Relaxed structures: Pt4NiCu11

One point defect at a time was put into Pt4NiCu11: Cu vacancy (site 3 of 5); Cu vacancy (site 4 of 5); Pt-on-Cu antisite (site 5 of 5). The perfect cell has 32 atoms. Its lattice was held, and the atoms relaxed.

Pt4NiCu11 (Fmmm), relaxed in r2SCAN:
{"group": "Fmmm", "cell": {"a": 7.365, "b": 7.366, "c": 14.668}, "sites": [["Cu", "4b", 0, 0, 0.5], ["Cu", "8e", 0.25, 0.25, 0], ["Cu", "8f", 0.25, 0.25, 0.25], ["Cu", "8i", 0, 0, 0.2504], ["Cu", "16m", 0, 0.25, 0.3757], ["Ni", "4a", 0, 0, 0], ["Pt", "16n", 0.249, 0, 0.1246]]}

Pt4NiCu11 (Fmmm), relaxed in PBEsol:
{"group": "Fmmm", "cell": {"a": 7.328, "b": 7.33, "c": 14.615}, "sites": [["Cu", "4b", 0, 0, 0.5], ["Cu", "8e", 0.25, 0.25, 0], ["Cu", "8f", 0.25, 0.25, 0.25], ["Cu", "8i", 0, 0, 0.2504], ["Cu", "16n", 0.25, 0, 0.3757], ["Ni", "4a", 0, 0, 0], ["Pt", "16m", 0, 0.2491, 0.1247]]}

A neutral Cu vacancy (site 3 of 5) in Pt4NiCu11 (Fmmm), 32-atom cell, relaxed in r2SCAN:
{"group": "Cmmm", "cell": {"a": 7.365, "b": 14.668, "c": 7.366}, "sites": [["Cu", "2b", 0, 0.5, 0], ["Cu", "4i", 0, 0.2509, 0], ["Cu", "4j", 0, 0.251, 0.5], ["Cu", "8m", 0.25, 0.25, 0.2514], ["Cu", "8n", 0, 0.1237, 0.2517], ["Cu", "8n", 0, 0.3767, 0.251], ["Cu", "8o", 0.2477, 0, 0.2506], ["Ni", "2a", 0, 0, 0], ["Ni", "2c", 0, 0.5, 0.5], ["Pt", "8p", 0.2485, 0.1246, 0], ["Pt", "8q", 0.2463, 0.1223, 0.5]]}

A neutral Cu vacancy (site 3 of 5) in Pt4NiCu11 (Fmmm), 32-atom cell, relaxed in PBEsol:
{"group": "Cmmm", "cell": {"a": 7.33, "b": 14.615, "c": 7.328}, "sites": [["Cu", "2b", 0, 0.5, 0], ["Cu", "4i", 0, 0.2508, 0], ["Cu", "4j", 0, 0.2511, 0.5], ["Cu", "8m", 0.25, 0.25, 0.2516], ["Cu", "8n", 0, 0.1237, 0.2515], ["Cu", "8n", 0, 0.3767, 0.2512], ["Cu", "8o", 0.2475, 0, 0.2505], ["Ni", "2a", 0, 0, 0], ["Ni", "2c", 0, 0.5, 0.5], ["Pt", "8p", 0.2487, 0.1247, 0], ["Pt", "8q", 0.2459, 0.1223, 0.5]]}

A neutral Cu vacancy (site 4 of 5) in Pt4NiCu11 (Fmmm), 32-atom cell, relaxed in r2SCAN:
{"group": "C222", "cell": {"a": 7.365, "b": 14.668, "c": 7.366}, "sites": [["Cu", "2a", 0, 0, 0], ["Cu", "2b", 0, 0.5, 0], ["Cu", "2c", 0, 0.5, 0.5], ["Cu", "4g", 0, 0.2485, 0], ["Cu", "4h", 0, 0.2492, 0.5], ["Cu", "4k", 0.25, 0.25, 0.2507], ["Cu", "8l", 0.2484, 0.0004, 0.2523], ["Cu", "8l", 0.2488, 0.1249, 0.4998], ["Cu", "8l", 0.2496, 0.1253, 0.0001], ["Ni", "4k", 0.25, 0.25, 0.7485], ["Pt", "8l", 0.0009, 0.1235, 0.7467], ["Pt", "8l", 0.0009, 0.3746, 0.7498]]}

A neutral Cu vacancy (site 4 of 5) in Pt4NiCu11 (Fmmm), 32-atom cell, relaxed in PBEsol:
{"group": "C222", "cell": {"a": 7.33, "b": 14.615, "c": 7.328}, "sites": [["Cu", "2a", 0, 0, 0], ["Cu", "2b", 0, 0.5, 0], ["Cu", "2c", 0, 0.5, 0.5], ["Cu", "4g", 0, 0.2484, 0], ["Cu", "4h", 0, 0.2492, 0.5], ["Cu", "4k", 0.25, 0.25, 0.2506], ["Cu", "8l", 0.2486, 0.0004, 0.2525], ["Cu", "8l", 0.2491, 0.1248, 0.4999], ["Cu", "8l", 0.2494, 0.1252, 0], ["Ni", "4k", 0.25, 0.25, 0.7487], ["Pt", "8l", 0.0008, 0.1232, 0.7463], ["Pt", "8l", 0.0009, 0.3746, 0.75]]}

A neutral Pt-on-Cu antisite (site 5 of 5) in Pt4NiCu11 (Fmmm), 32-atom cell, relaxed in r2SCAN:
32
Lattice="7.3662 0 0 0 7.3647 0 0 -3.6824 7.3341" pbc="T T T"
Ni 0 0 0.005
Cu 3.683 0 0.04
Cu 1.823 1.844 0
Cu 5.543 1.844 0
Cu 1.823 5.521 0
Cu 5.543 5.521 0
Cu 1.836 0 1.803
Cu 5.53 0 1.803
Pt 0 1.832 1.832
Pt 3.683 1.912 1.78
Cu 1.821 3.682 1.809
Cu 5.546 3.682 1.809
Pt 0 5.533 1.832
Pt 3.683 5.453 1.78
Cu 0 0 3.674
Pt 3.683 0 3.658
Cu 1.839 1.873 3.667
Cu 5.527 1.873 3.667
Cu 0 3.682 3.663
Cu 3.683 3.682 3.671
Cu 1.839 5.491 3.667
Cu 5.527 5.491 3.667
Pt 0 -1.844 5.503
Cu 1.842 0 5.527
Cu 5.525 0 5.527
Pt 0 1.844 5.503
Cu 1.823 3.682 5.529
Cu 5.543 3.682 5.529
Pt 3.683 -1.898 5.552
Pt 3.683 1.898 5.552
Cu 0 0 7.33
Ni 3.683 0 7.298

A neutral Pt-on-Cu antisite (site 5 of 5) in Pt4NiCu11 (Fmmm), 32-atom cell, relaxed in PBEsol:
32
Lattice="7.3275 0 0 0 7.33 0 0 -3.665 7.3073" pbc="T T T"
Ni 0 0 0.005
Cu 3.664 0 0.038
Cu 1.815 1.835 0
Cu 5.512 1.835 0
Cu 1.815 5.495 0
Cu 5.512 5.495 0
Cu 1.826 0 1.799
Cu 5.502 0 1.799
Pt 0 1.824 1.825
Pt 3.664 1.899 1.777
Cu 1.813 3.665 1.803
Cu 5.515 3.665 1.803
Pt 3.664 5.431 1.777
Pt 0 5.506 1.825
Pt 3.664 0 3.645
Cu 0 3.665 3.65
Cu 0 0 3.66
Cu 1.829 1.863 3.653
Cu 5.499 1.863 3.653
Cu 3.664 3.665 3.659
Cu 1.829 5.467 3.653
Cu 5.499 5.467 3.653
Pt 3.664 -1.885 5.529
Pt 0 -1.836 5.483
Cu 1.831 0 5.505
Cu 5.496 0 5.505
Pt 0 1.836 5.483
Pt 3.664 1.885 5.529
Cu 1.815 3.665 5.508
Cu 5.513 3.665 5.508
Cu 0 0 7.304
Ni 3.664 0 7.272
